Cubic LiFeO2 from first principles

The starting structure is Materials Project mp-755709.

Method
VASP relaxed the atoms and the lattice in PBE+U, with PBE PAW potentials (Li_sv, O, Fe_pv), a 520 eV cutoff, Gaussian smearing of 0.05 eV, U = 5.3 eV on Fe d and 5×5×5 k-points along the computed cell's own vectors. r2SCAN was run once at that geometry, with no U, from the same starting spins. The spins are collinear and spin–orbit coupling is left out, so no moment has an orbital part. An atom's moment is the part within a sphere round it, so the atoms' moments needn't add up to the cell's. In a test, such moments on V to Ni lay typically 0.2 to 0.4 μB from measured ordered moments. In a test, a search of spin orders like the one below ended with antiparallel spins for three in four known antiferromagnets, and with parallel ones for seven in eight ferromagnets.

Computing times, on virtual CPUs of a shared server
Method | k-points | Work | Runs | Total CPU time
PBE+U (VASP) | 5×5×5 | 1 cell of 16 atoms, relaxed | 4 | 17 min
r2SCAN (VASP) | 5×5×5 | 1 cell of 16 atoms, fixed geometry | 1 | 15 min
A total includes any relaxation, mostly from another method's geometry, and further runs for band edges, spin states, other properties or references, whose cells and meshes can differ.

The PBE+U formation energy is against the pure elements, each relaxed by the same method but with no U on Fe. It includes the fitted corrections of Wang et al. (2021) that the Materials Project uses: −0.687 eV for each O and −2.256 eV for each Fe. In a test on known compounds, such values lay typically 0.05 eV per atom from measured enthalpies, and over 0.18 in one case of ten. It doesn't show whether the crystal is stable against other compounds.

Results
Property | Method and value
Net spin moment of the 16-atom cell | PBE+U gives 20.00 μB, r2SCAN gives 20.00 μB
Formation energy | PBE+U gives −1.958 eV/atom
Volume | PBE+U gives 9.38 Å³ per atom

In PBE+U the state given has parallel spins, and a gap at the computed k-points. Its spins started with sizes of 5 μB on Fe. The crystal was first relaxed from a start with parallel spins, and two other patterns of signs were then tried at that geometry. The first state is the one given. The nearest other had antiparallel spins that cancel, and lay within 1 meV per atom of Fe of it, above or below. So small a difference leaves the true order open. The relaxation kept the symmetry of the atoms and their starting spins. Any distortions of under 0.02 Å were then averaged out.

Structure
The crystal is cubic (Fd-3m). Its 16-atom cell in fractional coordinates:
a, b, c = 5.964, 5.964, 5.964 Å; α, β, γ = 60°, 60°, 60°
Li 0.125 0.625 0.125
Li 0.625 0.125 0.125
Li 0.125 0.125 0.125
Li 0.125 0.125 0.625
O 0.3946 0.8685 0.8685
O 0.8685 0.3946 0.8685
O 0.3815 0.3815 0.8554
O 0.8685 0.8685 0.8685
O 0.3815 0.3815 0.3815
O 0.8685 0.8685 0.3946
O 0.3815 0.8554 0.3815
O 0.8554 0.3815 0.3815
Fe 0.125 0.625 0.625
Fe 0.625 0.125 0.625
Fe 0.625 0.625 0.125
Fe 0.625 0.625 0.625

Spin moments in μB, in the same order of atoms:
PBE+U: 0.00 0.00 0.00 0.00 0.28 0.28 0.28 0.28 0.28 0.28 0.28 0.28 4.28 4.28 4.28 4.28
r2SCAN: 0.00 0.00 0.00 0.00 0.36 0.36 0.36 0.36 0.36 0.36 0.36 0.36 4.12 4.12 4.12 4.12

Experiment
The measured formation enthalpy is −1.945 eV/atom (quoted by Kim et al., 2021; on samples of about this composition whose sites are disordered; it is an enthalpy at finite temperature), while PBE+U gives −1.958 eV/atom.